Relaxed structures: AuAl

Films of AuAl were cut with (100), (110) or (101) faces. Each has the bulk's composition, and bare surfaces. The in-plane lattice was held at the bulk's, and all atoms relaxed.

The (100) surface of AuAl (I4/mcm), 13.1 Å film, relaxed in r2SCAN:
24
Lattice="8.7466 0 0 0 4.7846 0 0 0 24.1719" pbc="T T F"
Al 5.175 0 6.695
Al 3.572 2.392 6.695
Au 2.723 0 7.087
Au 6.023 2.392 7.087
Au 7.181 0 8.272
Au 1.566 2.392 8.272
Al 0.968 0 8.945
Al 7.778 2.392 8.945
Al 7.77 0 10.838
Al 0.977 2.392 10.838
Au 1.599 0 11.487
Au 7.148 2.392 11.487
Au 5.972 0 12.685
Au 2.774 2.392 12.685
Al 3.397 0 13.334
Al 5.35 2.392 13.334
Al 5.342 0 15.227
Al 3.405 2.392 15.227
Au 2.808 0 15.9
Au 5.939 2.392 15.9
Au 7.097 0 17.085
Au 1.65 2.392 17.085
Al 0.801 0 17.477
Al 7.945 2.392 17.477

The (100) surface of AuAl (I4/mcm), 13.1 Å film, relaxed in PBEsol:
24
Lattice="8.7211 0 0 0 4.7791 0 0 0 24.1719" pbc="T T F"
Al 5.164 0 6.704
Al 3.557 2.39 6.704
Au 2.712 0 7.099
Au 6.01 2.39 7.099
Au 7.162 0 8.279
Au 1.559 2.39 8.279
Al 0.971 0 8.951
Al 7.75 2.39 8.951
Al 7.743 0 10.845
Al 0.978 2.39 10.845
Au 1.593 0 11.49
Au 7.128 2.39 11.49
Au 5.954 0 12.682
Au 2.767 2.39 12.682
Al 3.382 0 13.327
Al 5.339 2.39 13.327
Al 5.332 0 15.221
Al 3.39 2.39 15.221
Au 2.801 0 15.893
Au 5.92 2.39 15.893
Au 7.072 0 17.073
Au 1.649 2.39 17.073
Al 0.804 0 17.467
Al 7.917 2.39 17.467

The (110) surface of AuAl (I4/mcm), 12.3 Å film, relaxed in r2SCAN:
16
Lattice="6.6314 0.0052 0 -1.7296 4.4611 0 0 0 23.6777" pbc="T T F"
Au 2.019 3.348 6.663
Al 2.883 1.118 7.338
Au 0.794 0.308 8.737
Au 4.972 1.928 8.737
Al 0.704 2.839 8.848
Al 3.333 3.858 8.848
Al 2.883 1.118 10.071
Au 2.019 3.348 11.031
Au 2.883 1.118 12.647
Al 2.019 3.348 13.607
Al 1.569 0.608 14.83
Al 4.198 1.627 14.83
Au -0.071 2.538 14.941
Au 4.108 4.158 14.941
Al 2.019 3.348 16.34
Au 2.883 1.118 17.014

The (110) surface of AuAl (I4/mcm), 12.3 Å film, relaxed in PBEsol:
16
Lattice="6.6135 0.0012 0 -1.7276 4.4559 0 0 0 23.6777" pbc="T T F"
Au 2.011 3.343 6.675
Al 2.875 1.115 7.332
Au 0.792 0.307 8.738
Au 4.957 1.922 8.738
Al 0.699 2.834 8.856
Al 3.324 3.851 8.856
Al 2.875 1.115 10.077
Au 2.011 3.343 11.036
Au 2.875 1.115 12.641
Al 2.011 3.343 13.601
Al 1.562 0.606 14.822
Al 4.187 1.623 14.822
Au -0.071 2.535 14.94
Au 4.094 4.15 14.94
Al 2.011 3.343 16.345
Au 2.875 1.115 17.002

The (101) surface of AuAl (I4/mcm), 10.5 Å film, relaxed in r2SCAN:
20
Lattice="6.6314 0.0018 0 -0.8648 6.5747 0 0 0 22.9206" pbc="T T F"
Au 2.053 0.215 6.773
Al -0.079 4.626 6.966
Al 2.551 4.799 7.64
Au 1.215 2.652 7.933
Au 4.796 5.254 8.588
Al 1.074 0.304 9.051
Al 0.331 4.249 9.775
Au 2.383 5.809 10.074
Au 0.248 1.891 10.767
Al 4.747 6.158 11.016
Al 0.72 6.497 11.905
Au -0.547 4.188 12.153
Au 3.949 0.272 12.846
Al 6.001 1.832 13.146
Al 5.258 5.776 13.87
Au 1.537 0.827 14.332
Au 5.117 3.428 14.987
Al 3.781 1.282 15.281
Al 6.411 1.455 15.955
Au 4.279 5.866 16.148

The (101) surface of AuAl (I4/mcm), 10.5 Å film, relaxed in PBEsol:
20
Lattice="6.6135 0.0004 0 -0.8638 6.5569 0 0 0 22.9206" pbc="T T F"
Au 2.043 0.205 6.777
Al -0.097 4.598 6.952
Al 2.558 4.781 7.634
Au 1.221 2.633 7.908
Au 4.792 5.237 8.613
Al 1.07 0.309 9.052
Al 0.344 4.21 9.758
Au 2.375 5.789 10.06
Au 0.245 1.878 10.786
Al 4.718 6.146 11.024
Al 0.732 6.474 11.896
Au -0.545 4.184 12.135
Au 3.938 0.274 12.861
Al 5.97 1.853 13.163
Al 5.244 5.754 13.869
Au 1.522 0.825 14.308
Au 5.093 3.43 15.012
Al 3.756 1.281 15.286
Al 6.411 1.464 15.968
Au 4.271 5.857 16.144
